Computed properties of GaAl3As2SbP (Pm)

This crystal was modelled from GaAl3As2Sb2 (Pm; itself made from AlSb by substitution) by replacing 50% of the Sb by P in an ordered pattern.

How was it computed?
Structure relaxed by PBEsol in the program VASP. Also run on that structure: the hybrid HSE06 (PySCF).

Computing times, on virtual CPUs of a shared server
Method | k-points | One run
PBEsol (VASP) | 4×6×4 | not given
MS2 (GPAW) | 4×6×4 | 3.4 min on 4 CPUs
HSE06 (PySCF) | 2×3×2 | not given
One run is the wall time to compute the 8-atom cell from scratch, at fixed geometry with those k-points, plus any analysis of its bands, orbitals and charges, which differs between methods.

The HSE06 k-mesh misses a band edge, which was reached by a step of 0.63 eV along the PBEsol bands. The formation energy's elemental references include orthorhombic P.

Where are the atoms?
{"space_group": "Pm (No. 6)", "abc_angstrom": [7.024, 4.06, 7.031], "angles": [90, 109.39, 90], "sites": [["Al", "1a", 0.9925, 0, 0.9963], ["Al", "1b", 0.0165, 0.5, 0.5077], ["Al", "1b", 0.4986, 0.5, 0.9793], ["Ga", "1a", 0.4937, 0, 0.5164], ["As", "1a", 0.1244, 0, 0.3745], ["As", "1b", 0.1251, 0.5, 0.8772], ["P", "1a", 0.6242, 0, 0.8748], ["Sb", "1b", 0.625, 0.5, 0.3738]]}

What is known of its stability?
At 0 K, PBEsol finds no imaginary vibration at the zone centre, though local-orbital PBE+D3 in the program CP2K finds it unstable, with imaginary vibration at the zone centre (down to 85i cm⁻¹). Its PBEsol energy of mixing from GaAl3As2Sb2 and GaAl3As2P2 in the Pm structure is +12 meV/atom.

What does the calculation predict?
Property | Method and value
Band gap (eV) | PBEsol gives 0.56, HSE06 gives 1.29
Formation energy (eV/atom) | PBEsol gives −0.328
Volume per atom (Å³) | PBEsol gives 23.64
Bulk modulus (GPa) | PBEsol gives 69

In PBEsol the gap is nearly direct; the valence edge is mainly Sb p and Ga p; the conduction edge is mainly Al p and As s.